FeCo2Pd5 (Cmmm)

FeCo2Pd5 was modelled from Co3Ni5 (Cmmm) by replacing 33.3% of the Co by Fe in an ordered pattern, then replacing Ni by Pd.

How was it computed?
The geometry is from PBEsol (420 eV cutoff) under symmetry constraints. Single-point runs followed with the hybrid HSE06. Values from the machine-learned potential SevenNet-0 and r2SCAN follow a separate relaxation.

Computing times, on virtual CPUs of a shared AMD EPYC server
Method | k-points | One run
PBEsol | 8×8×12 | 2.5 min on 1 CPU
r2SCAN | 8×8×12 | 90 s on 2 CPUs
HSE06 | 7×7×10 | 75 s on 16 CPUs
HISS | 7×7×10 | 96 s on 16 CPUs
SevenNet-0 | n/a | under 1 s on 1 CPU
PBEsol+DMFT (w2dynamics) | 10×6×6 | not given
One run is the wall time to compute the 8-atom cell from scratch, at fixed geometry with those k-points, plus any analysis of its bands, orbitals and charges, which differs between methods. DMFT's k-points and times are for primitive cells, which can have fewer atoms, and one run covers its bands and all the iterations of its loop.

HSE06 tends to make a metal's bands too wide and its moments too large, so a GGA is often nearer to measurement. The density of states is a broadened average over interpolated bands, and can be 20% or more from the value at the Fermi level itself. Bulk FeCo2Pd5 was computed with parallel spins. At its relaxed geometry under PBEsol, the lower of two antiparallel starts ends about 55 meV per magnetic atom higher, and no other order was tried.

Where are the atoms?
The crystal is orthorhombic (Cmmm). Its primitive cell in extended XYZ format, in Å:
8
Lattice="3.7936 -3.7652 0 3.7936 3.7652 0 0 0 3.7384" pbc="T T T"
Fe 0 0 0
Co 1.887 0 1.869
Co 5.7 0 1.869
Pd 3.794 0 0
Pd 1.897 1.883 0
Pd 1.897 -1.883 0
Pd 3.794 -1.968 1.869
Pd 3.794 1.968 1.869

What does the calculation predict?
Property | PBEsol | HSE06 | SevenNet-0 | r2SCAN
Formation energy (eV/atom) | 0.035 | n/a | 0.041 | −0.052
Spin moment per atom (μB) | 1.06 | 1.17 | n/a | 1.12
Volume per atom (Å³) | 13.35 | n/a | 14.16 | 13.89
Bulk modulus (GPa) | n/a | n/a | 159 | n/a
Density of states at E_F (states/eV per atom) | 1.22 | 0.34 | n/a | 0.65

It has no band gap in PBEsol, and the states at the Fermi level are mainly Co d and Pd d. It has none in HSE06 or HISS either. Dynamical mean-field theory (PBEsol+DMFT in w2dynamics; U = 7.3 eV and J = 0.88 eV on Co d; U = 6.6 eV and J = 0.82 eV on Fe d; U = 5.1 eV and J = 0.7 eV on Pd d) describes the paramagnet at 600 K. Such results depend on U and J. The paramagnet is a bad metal, in which d electrons of Fe and Co scatter too strongly to form quasiparticles, so it has no mass enhancement. It has unscreened d moments of up to 2.9 μB.

What is known of its stability?
At 0 K, SevenNet-0 finds no imaginary vibration in a supercell of 64 atoms. In PBEsol it is unstable against its elements.